Relaxed structures: AlYAg2

In AlYAg2, every Ag atom was replaced by Mg, Cu, Zn or Au. Each began in the structure of AlYAg2, and the atoms and the lattice relaxed within its symmetry.

AlYAg2 (Fm-3m), relaxed in PBEsol (VASP):
{"group": "Fm-3m", "cell": {"a": 6.738}, "sites": [["Ag", "8c", 0.25, 0.25, 0.25], ["Al", "4a", 0, 0, 0], ["Y", "4b", 0, 0, 0.5]]}

AlYAg2 (Fm-3m), relaxed in WC (Quantum ESPRESSO):
{"group": "Fm-3m", "cell": {"a": 6.747}, "sites": [["Ag", "8c", 0.25, 0.25, 0.25], ["Al", "4a", 0, 0, 0], ["Y", "4b", 0, 0, 0.5]]}

AlYAg2 (Fm-3m), relaxed in OFR2 (VASP):
{"group": "Fm-3m", "cell": {"a": 6.747}, "sites": [["Ag", "8c", 0.25, 0.25, 0.25], ["Al", "4a", 0, 0, 0], ["Y", "4b", 0, 0, 0.5]]}

AlYAg2 (Fm-3m), relaxed in HSE03 (VASP):
{"group": "Fm-3m", "cell": {"a": 6.826}, "sites": [["Ag", "8c", 0.25, 0.25, 0.25], ["Al", "4a", 0, 0, 0], ["Y", "4b", 0, 0, 0.5]]}

AlYAg2 (Fm-3m), relaxed in HSE06 (VASP):
{"group": "Fm-3m", "cell": {"a": 6.821}, "sites": [["Ag", "8c", 0.25, 0.25, 0.25], ["Al", "4a", 0, 0, 0], ["Y", "4b", 0, 0, 0.5]]}

AlYMg2 (Fm-3m), relaxed in WC (Quantum ESPRESSO):
{"group": "Fm-3m", "cell": {"a": 7.015}, "sites": [["Al", "4a", 0, 0, 0], ["Mg", "8c", 0.25, 0.25, 0.25], ["Y", "4b", 0, 0, 0.5]]}

AlYMg2 (Fm-3m), relaxed in OFR2 (VASP):
{"group": "Fm-3m", "cell": {"a": 6.996}, "sites": [["Al", "4a", 0, 0, 0], ["Mg", "8c", 0.25, 0.25, 0.25], ["Y", "4b", 0, 0, 0.5]]}

AlYMg2 (Fm-3m), relaxed in HSE06 (VASP):
{"group": "Fm-3m", "cell": {"a": 7.054}, "sites": [["Al", "4a", 0, 0, 0], ["Mg", "8c", 0.25, 0.25, 0.25], ["Y", "4b", 0, 0, 0.5]]}

AlYCu2 (Fm-3m), relaxed in WC (Quantum ESPRESSO):
{"group": "Fm-3m", "cell": {"a": 6.374}, "sites": [["Al", "4a", 0, 0, 0], ["Cu", "8c", 0.25, 0.25, 0.25], ["Y", "4b", 0, 0, 0.5]]}

AlYCu2 (Fm-3m), relaxed in r2SCAN (GPAW):
{"group": "Fm-3m", "cell": {"a": 6.427}, "sites": [["Al", "4a", 0, 0, 0], ["Cu", "8c", 0.25, 0.25, 0.25], ["Y", "4b", 0, 0, 0.5]]}

AlYCu2 (Fm-3m), relaxed in OFR2 (VASP):
{"group": "Fm-3m", "cell": {"a": 6.384}, "sites": [["Al", "4a", 0, 0, 0], ["Cu", "8c", 0.25, 0.25, 0.25], ["Y", "4b", 0, 0, 0.5]]}

AlYCu2 (Fm-3m), relaxed in HSE06 (VASP):
{"group": "Fm-3m", "cell": {"a": 6.46}, "sites": [["Al", "4a", 0, 0, 0], ["Cu", "8c", 0.25, 0.25, 0.25], ["Y", "4b", 0, 0, 0.5]]}

AlYZn2 (Fm-3m), relaxed in WC (Quantum ESPRESSO):
{"group": "Fm-3m", "cell": {"a": 6.57}, "sites": [["Al", "4a", 0, 0, 0], ["Y", "4b", 0, 0, 0.5], ["Zn", "8c", 0.25, 0.25, 0.25]]}

AlYZn2 (Fm-3m), relaxed in r2SCAN (GPAW):
{"group": "Fm-3m", "cell": {"a": 6.615}, "sites": [["Al", "4a", 0, 0, 0], ["Y", "4b", 0, 0, 0.5], ["Zn", "8c", 0.25, 0.25, 0.25]]}

AlYZn2 (Fm-3m), relaxed in OFR2 (VASP):
{"group": "Fm-3m", "cell": {"a": 6.574}, "sites": [["Al", "4a", 0, 0, 0], ["Y", "4b", 0, 0, 0.5], ["Zn", "8c", 0.25, 0.25, 0.25]]}

AlYZn2 (Fm-3m), relaxed in HSE03 (VASP):
{"group": "Fm-3m", "cell": {"a": 6.66}, "sites": [["Al", "4a", 0, 0, 0], ["Y", "4b", 0, 0, 0.5], ["Zn", "8c", 0.25, 0.25, 0.25]]}

AlYZn2 (Fm-3m), relaxed in HSE06 (VASP):
{"group": "Fm-3m", "cell": {"a": 6.656}, "sites": [["Al", "4a", 0, 0, 0], ["Y", "4b", 0, 0, 0.5], ["Zn", "8c", 0.25, 0.25, 0.25]]}

AlYZn2 (Fm-3m), relaxed in LDA (SIESTA):
{"group": "Fm-3m", "cell": {"a": 6.467}, "sites": [["Al", "4a", 0, 0, 0], ["Y", "4b", 0, 0, 0.5], ["Zn", "8c", 0.25, 0.25, 0.25]]}

AlYAu2 (Fm-3m), relaxed in WC (Quantum ESPRESSO):
{"group": "Fm-3m", "cell": {"a": 6.746}, "sites": [["Al", "4a", 0, 0, 0], ["Au", "8c", 0.25, 0.25, 0.25], ["Y", "4b", 0, 0, 0.5]]}

AlYAu2 (Fm-3m), relaxed in OFR2 (VASP):
{"group": "Fm-3m", "cell": {"a": 6.743}, "sites": [["Al", "4a", 0, 0, 0], ["Au", "8c", 0.25, 0.25, 0.25], ["Y", "4b", 0, 0, 0.5]]}

AlYCu2 (Fm-3m), held on the lattice of AlYAg2, relaxed in PBEsol (VASP):
{"group": "Fm-3m", "cell": {"a": 6.737}, "sites": [["Al", "4a", 0, 0, 0], ["Cu", "8c", 0.25, 0.25, 0.25], ["Y", "4b", 0, 0, 0.5]]}

AlYCu2 (Fm-3m), held on the lattice of AlYAg2, relaxed in WC (Quantum ESPRESSO):
{"group": "Fm-3m", "cell": {"a": 6.747}, "sites": [["Al", "4a", 0, 0, 0], ["Cu", "8c", 0.25, 0.25, 0.25], ["Y", "4b", 0, 0, 0.5]]}

AlYCu2 (Fm-3m), held on the lattice of AlYAg2, relaxed in r2SCAN (GPAW):
{"group": "Fm-3m", "cell": {"a": 6.799}, "sites": [["Al", "4a", 0, 0, 0], ["Cu", "8c", 0.25, 0.25, 0.25], ["Y", "4b", 0, 0, 0.5]]}

AlYCu2 (Fm-3m), held on the lattice of AlYAg2, relaxed in OFR2 (VASP):
{"group": "Fm-3m", "cell": {"a": 6.747}, "sites": [["Al", "4a", 0, 0, 0], ["Cu", "8c", 0.25, 0.25, 0.25], ["Y", "4b", 0, 0, 0.5]]}

AlYCu2 (Fm-3m), held on the lattice of AlYAg2, relaxed in HSE06 (VASP):
{"group": "Fm-3m", "cell": {"a": 6.821}, "sites": [["Al", "4a", 0, 0, 0], ["Cu", "8c", 0.25, 0.25, 0.25], ["Y", "4b", 0, 0, 0.5]]}
